Relaxed structures: Cd3ZnS4

One point defect at a time was put into Cd3ZnS4: S vacancy (site 2 of 8); Zn vacancy (site 1 of 2); Cd vacancy (site 1 of 6). The perfect cell has 48 atoms. Its lattice was held, and the atoms relaxed.

Cd3ZnS4 (P3m1), relaxed in r2SCAN+D3(BJ)-ATM:
{"group": "P3m1", "cell": {"a": 4.043, "c": 26.704}, "sites": [["Cd", "1a", 0, 0, 0.1238], ["Cd", "1a", 0, 0, 0.3824], ["Cd", "1a", 0, 0, 0.8652], ["Cd", "1c", "2/3", "1/3", 0.2531], ["Cd", "1c", "2/3", "1/3", 0.5119], ["Cd", "1c", "2/3", "1/3", 0.9945], ["S", "1a", 0, 0, 0.2183], ["S", "1a", 0, 0, 0.4769], ["S", "1a", 0, 0, 0.7191], ["S", "1a", 0, 0, 0.9597], ["S", "1c", "2/3", "1/3", 0.089], ["S", "1c", "2/3", "1/3", 0.3476], ["S", "1c", "2/3", "1/3", 0.6067], ["S", "1c", "2/3", "1/3", 0.8307], ["Zn", "1a", 0, 0, 0.6318], ["Zn", "1c", "2/3", "1/3", 0.7436]]}

A neutral S vacancy (site 2 of 8) in Cd3ZnS4 (P3m1), 48-atom cell, relaxed in r2SCAN:
{"group": "P31m", "cell": {"a": 7.034, "c": 26.782}, "sites": [["Cd", "1a", 0, 0, 0.4901], ["Cd", "1a", 0, 0, 0.747], ["Cd", "1a", 0, 0, 0.9816], ["Cd", "2b", "1/3", "2/3", 0.0044], ["Cd", "2b", "1/3", "2/3", 0.489], ["Cd", "2b", "1/3", "2/3", 0.7566], ["Cd", "3c", 0, 0.6601, 0.6214], ["Cd", "3c", 0, 0.6719, 0.1287], ["Cd", "3c", 0, 0.7164, 0.8852], ["S", "1a", 0, 0, 0.1666], ["S", "1a", 0, 0, 0.3936], ["S", "1a", 0, 0, 0.6533], ["S", "2b", "1/3", "2/3", 0.1636], ["S", "2b", "1/3", "2/3", 0.3932], ["S", "2b", "1/3", "2/3", 0.6597], ["S", "2b", "1/3", "2/3", 0.9091], ["S", "3c", 0, 0.6652, 0.5257], ["S", "3c", 0, 0.6657, 0.2786], ["S", "3c", 0, 0.6773, 0.7893], ["S", "3c", 0, 0.6847, 0.033], ["Zn", "1a", 0, 0, 0.2539], ["Zn", "2b", "1/3", "2/3", 0.2519], ["Zn", "3c", 0, 0.6665, 0.3668]]}

A neutral S vacancy (site 2 of 8) in Cd3ZnS4 (P3m1), 48-atom cell, relaxed in PBEsol:
{"group": "P31m", "cell": {"a": 6.974, "c": 26.549}, "sites": [["Cd", "1a", 0, 0, 0.4904], ["Cd", "1a", 0, 0, 0.747], ["Cd", "1a", 0, 0, 0.9807], ["Cd", "2b", "1/3", "2/3", 0.004], ["Cd", "2b", "1/3", "2/3", 0.4893], ["Cd", "2b", "1/3", "2/3", 0.757], ["Cd", "3c", 0, 0.6598, 0.6217], ["Cd", "3c", 0, 0.6722, 0.1281], ["Cd", "3c", 0, 0.7182, 0.8856], ["S", "1a", 0, 0, 0.1662], ["S", "1a", 0, 0, 0.3939], ["S", "1a", 0, 0, 0.6533], ["S", "2b", "1/3", "2/3", 0.163], ["S", "2b", "1/3", "2/3", 0.3935], ["S", "2b", "1/3", "2/3", 0.6601], ["S", "2b", "1/3", "2/3", 0.9088], ["S", "3c", 0, 0.6652, 0.5261], ["S", "3c", 0, 0.6656, 0.2785], ["S", "3c", 0, 0.6778, 0.7896], ["S", "3c", 0, 0.6854, 0.0324], ["Zn", "1a", 0, 0, 0.2539], ["Zn", "2b", "1/3", "2/3", 0.2516], ["Zn", "3c", 0, 0.6665, 0.3671]]}

A neutral S vacancy (site 2 of 8) in Cd3ZnS4 (P3m1), 48-atom cell, relaxed in r2SCAN+D3(BJ)-ATM:
{"group": "P31m", "cell": {"a": 7.003, "c": 26.704}, "sites": [["Cd", "1a", 0, 0, 0.4901], ["Cd", "1a", 0, 0, 0.7467], ["Cd", "1a", 0, 0, 0.9809], ["Cd", "2b", "1/3", "2/3", 0.0042], ["Cd", "2b", "1/3", "2/3", 0.4889], ["Cd", "2b", "1/3", "2/3", 0.757], ["Cd", "3c", 0, 0.6594, 0.6215], ["Cd", "3c", 0, 0.6722, 0.1284], ["Cd", "3c", 0, 0.7188, 0.8855], ["S", "1a", 0, 0, 0.1667], ["S", "1a", 0, 0, 0.3936], ["S", "1a", 0, 0, 0.6531], ["S", "2b", "1/3", "2/3", 0.1635], ["S", "2b", "1/3", "2/3", 0.3931], ["S", "2b", "1/3", "2/3", 0.6602], ["S", "2b", "1/3", "2/3", 0.9089], ["S", "3c", 0, 0.6651, 0.5259], ["S", "3c", 0, 0.6656, 0.2786], ["S", "3c", 0, 0.678, 0.7897], ["S", "3c", 0, 0.6856, 0.0328], ["Zn", "1a", 0, 0, 0.254], ["Zn", "2b", "1/3", "2/3", 0.2518], ["Zn", "3c", 0, 0.6665, 0.3667]]}

A neutral Cd vacancy (site 1 of 6) in Cd3ZnS4 (P3m1), 48-atom cell, spin-polarized, relaxed in r2SCAN:
{"group": "P31m", "cell": {"a": 7.034, "c": 26.782}, "sites": [["Cd", "1a", 0, 0, 0.1339], ["Cd", "1a", 0, 0, 0.6191], ["Cd", "2b", "1/3", "2/3", 0.132], ["Cd", "2b", "1/3", "2/3", 0.6201], ["Cd", "2b", "1/3", "2/3", 0.8789], ["Cd", "3c", 0, 0.3218, 0.7506], ["Cd", "3c", 0, 0.3301, 0.0007], ["Cd", "3c", 0, 0.334, 0.4892], ["S", "1a", 0, 0, 0.0396], ["S", "1a", 0, 0, 0.2805], ["S", "1a", 0, 0, 0.5241], ["S", "1a", 0, 0, 0.7886], ["S", "2b", "1/3", "2/3", 0.0373], ["S", "2b", "1/3", "2/3", 0.2807], ["S", "2b", "1/3", "2/3", 0.5248], ["S", "2b", "1/3", "2/3", 0.7825], ["S", "3c", 0, 0.3148, 0.9075], ["S", "3c", 0, 0.3324, 0.6546], ["S", "3c", 0, 0.3334, 0.3939], ["S", "3c", 0, 0.3348, 0.168], ["Zn", "1a", 0, 0, 0.3681], ["Zn", "2b", "1/3", "2/3", 0.3682], ["Zn", "3c", 0, 0.3339, 0.2553]]}

A neutral Cd vacancy (site 1 of 6) in Cd3ZnS4 (P3m1), 48-atom cell, spin-polarized, relaxed in PBEsol:
{"group": "P31m", "cell": {"a": 6.974, "c": 26.549}, "sites": [["Cd", "1a", 0, 0, 0.1332], ["Cd", "1a", 0, 0, 0.6194], ["Cd", "2b", "1/3", "2/3", 0.1312], ["Cd", "2b", "1/3", "2/3", 0.6206], ["Cd", "2b", "1/3", "2/3", 0.8794], ["Cd", "3c", 0, 0.3205, 0.7512], ["Cd", "3c", 0, 0.3302, 0.9998], ["Cd", "3c", 0, 0.3341, 0.4896], ["S", "1a", 0, 0, 0.0389], ["S", "1a", 0, 0, 0.2803], ["S", "1a", 0, 0, 0.5244], ["S", "1a", 0, 0, 0.7903], ["S", "2b", "1/3", "2/3", 0.0365], ["S", "2b", "1/3", "2/3", 0.2805], ["S", "2b", "1/3", "2/3", 0.5253], ["S", "2b", "1/3", "2/3", 0.7828], ["S", "3c", 0, 0.3105, 0.9067], ["S", "3c", 0, 0.3321, 0.6551], ["S", "3c", 0, 0.3334, 0.3942], ["S", "3c", 0, 0.3348, 0.1674], ["Zn", "1a", 0, 0, 0.3684], ["Zn", "2b", "1/3", "2/3", 0.3685], ["Zn", "3c", 0, 0.3339, 0.2551]]}

A neutral Cd vacancy (site 1 of 6) in Cd3ZnS4 (P3m1), 48-atom cell, spin-polarized, relaxed in r2SCAN+D3(BJ)-ATM:
{"group": "P31m", "cell": {"a": 7.003, "c": 26.704}, "sites": [["Cd", "1a", 0, 0, 0.1339], ["Cd", "1a", 0, 0, 0.6189], ["Cd", "2b", "1/3", "2/3", 0.1314], ["Cd", "2b", "1/3", "2/3", 0.6205], ["Cd", "2b", "1/3", "2/3", 0.879], ["Cd", "3c", 0, 0.3201, 0.7509], ["Cd", "3c", 0, 0.3294, 0.0001], ["Cd", "3c", 0, 0.3344, 0.4892], ["S", "1a", 0, 0, 0.0396], ["S", "1a", 0, 0, 0.2804], ["S", "1a", 0, 0, 0.5241], ["S", "1a", 0, 0, 0.7904], ["S", "2b", "1/3", "2/3", 0.0368], ["S", "2b", "1/3", "2/3", 0.2806], ["S", "2b", "1/3", "2/3", 0.5251], ["S", "2b", "1/3", "2/3", 0.7826], ["S", "3c", 0, 0.3111, 0.907], ["S", "3c", 0, 0.3319, 0.655], ["S", "3c", 0, 0.3334, 0.3939], ["S", "3c", 0, 0.3352, 0.1679], ["Zn", "1a", 0, 0, 0.3681], ["Zn", "2b", "1/3", "2/3", 0.3682], ["Zn", "3c", 0, 0.334, 0.2553]]}
